Relaxed structures: Pt4CuAl10

A uniaxial stress strained Pt4CuAl10 along [110]. Positive strain is tensile. Indices refer to the conventional cell of the ordered crystal (I4/mmm). On the cubic axes of the simpler crystal in which Cu and Pt aren't told apart, [110] is of the type <100>. The atoms and the rest of the lattice relaxed, so that the only stress is the imposed one.

Pt4CuAl10 (I4/mmm), -2.4% uniaxial strain along [110], relaxed in PBE (VASP):
{"group": "Fmmm", "cell": {"a": 5.761, "b": 5.955, "c": 29.967}, "sites": [["Al", "8f", 0.25, 0.25, 0.25], ["Al", "16j", 0.25, 0.25, 0.048], ["Al", "16j", 0.25, 0.25, 0.149], ["Cu", "4a", 0, 0, 0], ["Pt", "8i", 0, 0, 0.1994], ["Pt", "8i", 0, 0, 0.4017]]}

Pt4CuAl10 (I4/mmm), -1.2% uniaxial strain along [110], relaxed in PBE (VASP):
{"group": "Fmmm", "cell": {"a": 5.832, "b": 5.929, "c": 29.842}, "sites": [["Al", "8f", 0.25, 0.25, 0.25], ["Al", "16j", 0.25, 0.25, 0.0482], ["Al", "16j", 0.25, 0.25, 0.1491], ["Cu", "4a", 0, 0, 0], ["Pt", "8i", 0, 0, 0.1995], ["Pt", "8i", 0, 0, 0.4017]]}

Pt4CuAl10 (I4/mmm), +1.2% uniaxial strain along [110], relaxed in PBE (VASP):
{"group": "Fmmm", "cell": {"a": 5.878, "b": 5.974, "c": 29.572}, "sites": [["Al", "8f", 0.25, 0.25, 0.25], ["Al", "16j", 0.25, 0.25, 0.0484], ["Al", "16j", 0.25, 0.25, 0.1492], ["Cu", "4a", 0, 0, 0], ["Pt", "8i", 0, 0, 0.1995], ["Pt", "8i", 0, 0, 0.4015]]}

Pt4CuAl10 (I4/mmm), +2.4% uniaxial strain along [110], relaxed in PBE (VASP):
{"group": "Fmmm", "cell": {"a": 5.851, "b": 6.045, "c": 29.446}, "sites": [["Al", "8f", 0.25, 0.25, 0.25], ["Al", "16j", 0.25, 0.25, 0.0485], ["Al", "16j", 0.25, 0.25, 0.1493], ["Cu", "4a", 0, 0, 0], ["Pt", "8i", 0, 0, 0.1996], ["Pt", "8i", 0, 0, 0.4015]]}

Pt4CuAl10 (I4/mmm), +2.4% uniaxial strain along [110], other dimensions held, relaxed in PBE (VASP):
{"group": "Fmmm", "cell": {"a": 5.903, "b": 6.045, "c": 29.715}, "sites": [["Al", "8f", 0.25, 0.25, 0.25], ["Al", "16j", 0.25, 0.25, 0.0487], ["Al", "16j", 0.25, 0.25, 0.1494], ["Cu", "4a", 0, 0, 0], ["Pt", "8i", 0, 0, 0.1996], ["Pt", "8i", 0, 0, 0.4014]]}
